MoAsBr (R3m)

The starting structure is that of MoS2 (R3m), with S replaced by equal parts of As and Br in one ordered arrangement.

We optimised the atoms and lattice with plane-wave PBE+D3(BJ) in GPAW, keeping the symmetry. We then ran G0W0@PBE (VASP) on the result. For comparison we relaxed it with the machine-learned potential PET-MAD-S 1.6+D3(BJ).

Computing times, on virtual CPUs of a shared server
Method | k-points | One run
PBE+D3(BJ) (GPAW) | 10×10×10 | 98 s on 2 CPUs
r2SCAN+rVV10 (VASP) | 10×10×10 | not given
PBEsol0 (VASP) | 6×6×6 | not given
G0W0@PBE (VASP) | 5×5×5 | not given
PET-MAD-S 1.6+D3(BJ) | n/a | under 1 s on 1 CPU
One run is the wall time to compute the 3-atom cell from scratch, at fixed geometry with those k-points, plus any analysis of its bands, orbitals and charges, which differs between methods.

The G0W0@PBE gap is rough, as its k-mesh is coarse. The formation energy's elemental references include the Br2 molecule.

Property | Method and value
Band gap (eV) | PBE+D3(BJ) gives 0.41, G0W0@PBE gives 0.70
Formation energy (eV/atom) | PBE+D3(BJ) gives −0.261, PET-MAD-S 1.6+D3(BJ) gives −0.360
Volume per atom (Å³) | PBE+D3(BJ) gives 19.75, PET-MAD-S 1.6+D3(BJ) gives 20.53
Bulk modulus (GPa) | PBE+D3(BJ) gives 57, PET-MAD-S 1.6+D3(BJ) gives 58
Harmonic-mean electron mass (m_e) | PBE+D3(BJ) gives 0.458

In PBE+D3(BJ) the gap is indirect; the valence edge is mainly Mo d; the conduction edge is mainly Mo d. The hybrid PBEsol0 in the program VASP disagrees on the band gap, giving 1.60 eV.

At 0 K, PBE+D3(BJ) finds no imaginary vibration at the zone centre.

data_MoAsBr
_symmetry_space_group_name_H-M 'R3m'
_symmetry_Int_Tables_number 160
_cell_length_a 3.26
_cell_length_b 3.26
_cell_length_c 19.312
_cell_angle_alpha 90
_cell_angle_beta 90
_cell_angle_gamma 120
loop_
_atom_site_label
_atom_site_fract_x
_atom_site_fract_y
_atom_site_fract_z
As1 0 0 0.7572
Br1 0 0 0.5758
Mo1 0 0 0.0011